Relaxed structures: Cu3SbSe4

In Cu3SbSe4, one Cu atom in 12 (site 2 of 2) was replaced by Na, Ta or Re. All runs used one cell of 32 atoms, in which the atoms and the lattice relaxed.

Cu3SbSe4 (I-42m), relaxed in HSE03:
{"group": "I-42m", "cell": {"a": 5.697, "c": 11.341}, "sites": [["Cu", "2a", 0, 0, 0], ["Cu", "4d", 0, 0.5, 0.25], ["Sb", "2b", 0, 0, 0.5], ["Se", "8i", 0.2427, 0.2427, 0.8691]]}

Na substituting for Cu (site 2 of 2) in Cu3SbSe4 (I-42m), 1 in 12, relaxed in r2SCAN:
{"group": "I-4", "cell": {"a": 8.05, "c": 22.934}, "sites": [["Cu", "2a", 0, 0, 0], ["Cu", "2b", 0, 0, 0.5], ["Cu", "2c", 0, 0.5, 0.25], ["Cu", "4e", 0, 0, 0.2498], ["Cu", "4f", 0, 0.5, 0.5034], ["Cu", "8g", 0.2409, 0.2543, 0.1219], ["Na", "2d", 0, 0.5, 0.75], ["Sb", "8g", 0.2437, 0.7463, 0.1226], ["Se", "8g", 0.0116, 0.2268, 0.6814], ["Se", "8g", 0.0144, 0.7456, 0.4451], ["Se", "8g", 0.016, 0.7524, 0.9415], ["Se", "8g", 0.0173, 0.25, 0.1923]]}

Na substituting for Cu (site 2 of 2) in Cu3SbSe4 (I-42m), 1 in 12, relaxed in PBEsol:
{"group": "I-4", "cell": {"a": 7.991, "c": 22.767}, "sites": [["Cu", "2a", 0, 0, 0], ["Cu", "2b", 0, 0, 0.5], ["Cu", "2c", 0, 0.5, 0.25], ["Cu", "4e", 0, 0, 0.2497], ["Cu", "4f", 0, 0.5, 0.504], ["Cu", "8g", 0.2406, 0.255, 0.122], ["Na", "2d", 0, 0.5, 0.75], ["Sb", "8g", 0.2427, 0.7458, 0.1222], ["Se", "8g", 0.0147, 0.2248, 0.6814], ["Se", "8g", 0.0195, 0.7453, 0.4463], ["Se", "8g", 0.021, 0.7529, 0.9421], ["Se", "8g", 0.0212, 0.25, 0.1933]]}

Na substituting for Cu (site 2 of 2) in Cu3SbSe4 (I-42m), 1 in 12, relaxed in HSE06:
{"group": "I-4", "cell": {"a": 8.091, "c": 23.007}, "sites": [["Cu", "2a", 0, 0, 0], ["Cu", "2b", 0, 0, 0.5], ["Cu", "2c", 0, 0.5, 0.25], ["Cu", "4e", 0, 0, 0.2484], ["Cu", "4f", 0, 0.5, 0.5042], ["Cu", "8g", 0.2418, 0.2537, 0.1219], ["Na", "2d", 0, 0.5, 0.75], ["Sb", "8g", 0.2445, 0.2539, 0.3773], ["Se", "8g", 0.0051, 0.7531, 0.9397], ["Se", "8g", 0.0061, 0.2513, 0.1898], ["Se", "8g", 0.0064, 0.2278, 0.6817], ["Se", "8g", 0.0068, 0.7447, 0.444]]}

Na substituting for Cu (site 2 of 2) in Cu3SbSe4 (I-42m), 1 in 12, relaxed in HSE03:
{"group": "I-4", "cell": {"a": 8.099, "c": 23.027}, "sites": [["Cu", "2a", 0, 0, 0], ["Cu", "2b", 0, 0, 0.5], ["Cu", "2c", 0, 0.5, 0.25], ["Cu", "4e", 0, 0, 0.2485], ["Cu", "4f", 0, 0.5, 0.5041], ["Cu", "8g", 0.2418, 0.2537, 0.1219], ["Na", "2d", 0, 0.5, 0.75], ["Sb", "8g", 0.2447, 0.254, 0.3773], ["Se", "8g", 0.0057, 0.753, 0.9399], ["Se", "8g", 0.0066, 0.2276, 0.6816], ["Se", "8g", 0.0068, 0.2512, 0.19], ["Se", "8g", 0.007, 0.7449, 0.444]]}

Ta substituting for Cu (site 2 of 2) in Cu3SbSe4 (I-42m), 1 in 12, relaxed in r2SCAN:
{"group": "I-4", "cell": {"a": 8.072, "c": 23.032}, "sites": [["Cu", "2a", 0, 0, 0], ["Cu", "2b", 0, 0, 0.5], ["Cu", "2c", 0, 0.5, 0.25], ["Cu", "4e", 0, 0, 0.2385], ["Cu", "4f", 0, 0.5, 0.5064], ["Cu", "8g", 0.2388, 0.2458, 0.1183], ["Sb", "8g", 0.2357, 0.2469, 0.3763], ["Se", "8g", 0.006, 0.7562, 0.9416], ["Se", "8g", 0.0158, 0.258, 0.1873], ["Se", "8g", 0.0212, 0.743, 0.4462], ["Se", "8g", 0.0546, 0.2465, 0.6971], ["Ta", "2d", 0, 0.5, 0.75]]}

Ta substituting for Cu (site 2 of 2) in Cu3SbSe4 (I-42m), 1 in 12, relaxed in PBEsol:
{"group": "I-4", "cell": {"a": 8.001, "c": 22.778}, "sites": [["Cu", "2a", 0, 0, 0], ["Cu", "2b", 0, 0, 0.5], ["Cu", "2c", 0, 0.5, 0.25], ["Cu", "4e", 0, 0, 0.2404], ["Cu", "4f", 0, 0.5, 0.506], ["Cu", "8g", 0.2389, 0.2471, 0.1182], ["Sb", "8g", 0.2373, 0.2471, 0.3753], ["Se", "8g", 0.0087, 0.7556, 0.942], ["Se", "8g", 0.0201, 0.257, 0.1888], ["Se", "8g", 0.0218, 0.7437, 0.4466], ["Se", "8g", 0.0544, 0.2444, 0.6963], ["Ta", "2d", 0, 0.5, 0.75]]}

Ta substituting for Cu (site 2 of 2) in Cu3SbSe4 (I-42m), 1 in 12, relaxed in HSE06:
{"group": "I-4", "cell": {"a": 8.127, "c": 23.081}, "sites": [["Cu", "2a", 0, 0, 0], ["Cu", "2b", 0, 0, 0.5], ["Cu", "2c", 0, 0.5, 0.25], ["Cu", "4e", 0, 0, 0.2375], ["Cu", "4f", 0, 0.5, 0.5036], ["Cu", "8g", 0.2378, 0.2431, 0.117], ["Sb", "8g", 0.2402, 0.254, 0.3758], ["Se", "8g", 0.0005, 0.2463, 0.9418], ["Se", "8g", 0.0132, 0.7459, 0.4436], ["Se", "8g", 0.0165, 0.2576, 0.1873], ["Se", "8g", 0.0422, 0.251, 0.6946], ["Ta", "2d", 0, 0.5, 0.75]]}

Ta substituting for Cu (site 2 of 2) in Cu3SbSe4 (I-42m), 1 in 12, relaxed in HSE03:
{"group": "I-4", "cell": {"a": 8.134, "c": 23.104}, "sites": [["Cu", "2a", 0, 0, 0], ["Cu", "2b", 0, 0, 0.5], ["Cu", "2c", 0, 0.5, 0.25], ["Cu", "4e", 0, 0, 0.2374], ["Cu", "4f", 0, 0.5, 0.5037], ["Cu", "8g", 0.2378, 0.2433, 0.1171], ["Sb", "8g", 0.24, 0.2534, 0.3759], ["Se", "8g", 0.0001, 0.7538, 0.9418], ["Se", "8g", 0.0137, 0.7458, 0.4438], ["Se", "8g", 0.0162, 0.2576, 0.1873], ["Se", "8g", 0.0429, 0.2508, 0.6948], ["Ta", "2d", 0, 0.5, 0.75]]}

Re substituting for Cu (site 2 of 2) in Cu3SbSe4 (I-42m), 1 in 12, relaxed in r2SCAN:
{"group": "I-4", "cell": {"a": 8.019, "c": 23.022}, "sites": [["Cu", "2a", 0, 0, 0], ["Cu", "2b", 0, 0, 0.5], ["Cu", "2c", 0, 0.5, 0.25], ["Cu", "4e", 0, 0, 0.2414], ["Cu", "4f", 0, 0.5, 0.5069], ["Cu", "8g", 0.2397, 0.2445, 0.1212], ["Re", "2d", 0, 0.5, 0.75], ["Sb", "8g", 0.2328, 0.2411, 0.3767], ["Se", "8g", 0.0044, 0.7564, 0.9403], ["Se", "8g", 0.0102, 0.2565, 0.188], ["Se", "8g", 0.0257, 0.7429, 0.446], ["Se", "8g", 0.051, 0.2531, 0.699]]}

Re substituting for Cu (site 2 of 2) in Cu3SbSe4 (I-42m), 1 in 12, relaxed in PBEsol:
{"group": "I-4", "cell": {"a": 7.957, "c": 22.751}, "sites": [["Cu", "2a", 0, 0, 0], ["Cu", "2b", 0, 0, 0.5], ["Cu", "2c", 0, 0.5, 0.25], ["Cu", "4e", 0, 0, 0.2433], ["Cu", "4f", 0, 0.5, 0.5072], ["Cu", "8g", 0.2389, 0.2459, 0.1209], ["Re", "2d", 0, 0.5, 0.75], ["Sb", "8g", 0.2324, 0.2409, 0.3756], ["Se", "8g", 0.006, 0.7564, 0.9405], ["Se", "8g", 0.014, 0.2553, 0.1895], ["Se", "8g", 0.027, 0.7429, 0.4468], ["Se", "8g", 0.0523, 0.2519, 0.6983]]}

Re substituting for Cu (site 2 of 2) in Cu3SbSe4 (I-42m), 1 in 12, relaxed in HSE06:
{"group": "I-4", "cell": {"a": 8.066, "c": 23.07}, "sites": [["Cu", "2a", 0, 0, 0], ["Cu", "2b", 0, 0, 0.5], ["Cu", "2c", 0, 0.5, 0.25], ["Cu", "4e", 0, 0, 0.2409], ["Cu", "4f", 0, 0.5, 0.5034], ["Cu", "8g", 0.2395, 0.2422, 0.1219], ["Re", "2d", 0, 0.5, 0.75], ["Sb", "8g", 0.2398, 0.2446, 0.3772], ["Se", "8g", 0.0024, 0.7536, 0.9408], ["Se", "8g", 0.0039, 0.256, 0.1877], ["Se", "8g", 0.0191, 0.7466, 0.4427], ["Se", "8g", 0.0361, 0.2553, 0.6972]]}

Re substituting for Cu (site 2 of 2) in Cu3SbSe4 (I-42m), 1 in 12, relaxed in HSE03:
{"group": "I-4", "cell": {"a": 8.075, "c": 23.092}, "sites": [["Cu", "2a", 0, 0, 0], ["Cu", "2b", 0, 0, 0.5], ["Cu", "2c", 0, 0.5, 0.25], ["Cu", "4e", 0, 0, 0.2408], ["Cu", "4f", 0, 0.5, 0.5037], ["Cu", "8g", 0.2392, 0.2424, 0.1216], ["Re", "2d", 0, 0.5, 0.75], ["Sb", "8g", 0.2392, 0.2444, 0.3772], ["Se", "8g", 0.0023, 0.7538, 0.9408], ["Se", "8g", 0.0046, 0.2561, 0.1877], ["Se", "8g", 0.0194, 0.7462, 0.443], ["Se", "8g", 0.0376, 0.2557, 0.6973]]}
